Crystal record: Hg2Zn2Se3S (C2)

This crystal was derived from HgZnS2 (I-42d) by replacing 75% of the S by Se in an ordered pattern.

We optimised the atoms and lattice with plane-wave HSE06 in our DFT code, keeping the symmetry. We then ran MS-B86bl (VASP) on the result. For comparison we relaxed it with r2SCAN (our DFT code) and the machine-learned potential PET-OMAD-S.

Computing times, on virtual CPUs of a shared Intel Xeon server
Method | k-points | One run
HSE06 (our DFT code) | 4×4×4 | 3.3 min on 2 CPUs
r2SCAN (our DFT code) | 6×6×6 | 3.9 min on 1 CPU
MS-B86bl (VASP) | 6×6×6 | not given
r2SCAN+D3(BJ)-ATM (our DFT code) | 6×6×6 | 2.4 min on 1 CPU
PET-OMAD-S | n/a | under 1 s on 1 CPU
One run is the wall time to compute the 8-atom cell from scratch, at fixed geometry with those k-points, plus any analysis of its bands, orbitals and charges, which differs between methods. Semilocal runs correct the energies, forces and stresses of HSE06 (our DFT code) for a coarse k-mesh, and a single run's time leaves them out.

Spin-orbit coupling is left out of the properties listed below, though the crystal holds Hg. The formation energy's elemental references include the S8 molecule. MS-B86bl is a meta-GGA “made simple”, meant for molecules on metals. MS-B86bl typically makes a semiconductor's gap 0.8 eV too narrow.

Property | Method and value
Band gap (eV) | HSE06 gives 1.07, r2SCAN gives 0.55, MS-B86bl gives 0.35
Formation energy (eV/atom) | HSE06 gives −0.589, r2SCAN gives −0.557, PET-OMAD-S gives −0.446
Volume per atom (Å³) | HSE06 gives 25.19, r2SCAN gives 24.97, PET-OMAD-S gives 24.42
Bulk modulus (GPa) | PET-OMAD-S gives 58
Harmonic-mean electron mass (m_e) | r2SCAN gives 0.059
Harmonic-mean hole mass (m_e) | r2SCAN gives 0.15

In HSE06 the gap is direct.

At 0 K, HSE06 finds no imaginary vibration at the zone centre. Its HSE06 energy of mixing from HgZnS2 and HgZnSe2 in the I-42d structure is +3 meV/atom.

The crystal is monoclinic (C2). Its primitive cell in POSCAR format:
Hg2Zn2Se3S
1.0
-2.9439 2.9256 5.8121
2.9439 -2.9557 5.8274
2.9439 2.9557 -5.8274
Se S Zn Hg
3 1 2 2
Direct
0.5952 0.6254 0.4702
0.375 0.8467 0.9717
0.1548 0.125 0.5303
0.875 0.4018 0.0268
0.2354 0.7378 0.4827
0.5146 0.4973 0.0025
0.7535 0.2569 0.5125
0.9965 0.009 0.0034

Zn has 1 S at 2.36 and 3 Se at 2.47 to 2.48 Å; Hg has 1 S at 2.59 and 3 Se at 2.65 to 2.67 Å.